Relaxed structures: CoAl

In CoAl, one Co atom in 16 was replaced by Cd or Pb. All runs used one cell of 32 atoms, in which the atoms and the lattice relaxed.

CoAl (Pm-3m), relaxed in HSE12:
{"group": "Pm-3m", "cell": {"a": 2.802}, "sites": [["Al", "1b", 0.5, 0.5, 0.5], ["Co", "1a", 0, 0, 0]]}

Cd substituting for Co in CoAl (Pm-3m), 1 in 16, spin-polarized, relaxed in PBEsol:
{"group": "Fm-3m", "cell": {"a": 11.416}, "sites": [["Al", "32f", 0.1235, 0.1235, 0.3765], ["Al", "32f", 0.1311, 0.1311, 0.1311], ["Cd", "4a", 0, 0, 0], ["Co", "4b", 0, 0, 0.5], ["Co", "8c", 0.25, 0.25, 0.25], ["Co", "24d", 0, 0.25, 0.25], ["Co", "24e", 0, 0, 0.2497]]}

Cd substituting for Co in CoAl (Pm-3m), 1 in 16, spin-polarized, relaxed in r2SCAN (doubtful):
{"group": "Fm-3m", "cell": {"a": 11.459}, "sites": [["Al", "32f", 0.124, 0.124, 0.376], ["Al", "32f", 0.1321, 0.1321, 0.1321], ["Cd", "4a", 0, 0, 0], ["Co", "4b", 0, 0, 0.5], ["Co", "8c", 0.25, 0.25, 0.25], ["Co", "24d", 0, 0.25, 0.25], ["Co", "24e", 0, 0, 0.2488]]}

Pb substituting for Co in CoAl (Pm-3m), 1 in 16, spin-polarized, relaxed in PBEsol:
{"group": "Fm-3m", "cell": {"a": 11.494}, "sites": [["Al", "32f", 0.1232, 0.1232, 0.3768], ["Al", "32f", 0.1343, 0.1343, 0.1343], ["Co", "4b", 0, 0, 0.5], ["Co", "8c", 0.25, 0.25, 0.25], ["Co", "24d", 0, 0.25, 0.25], ["Co", "24e", 0, 0, 0.2497], ["Pb", "4a", 0, 0, 0]]}
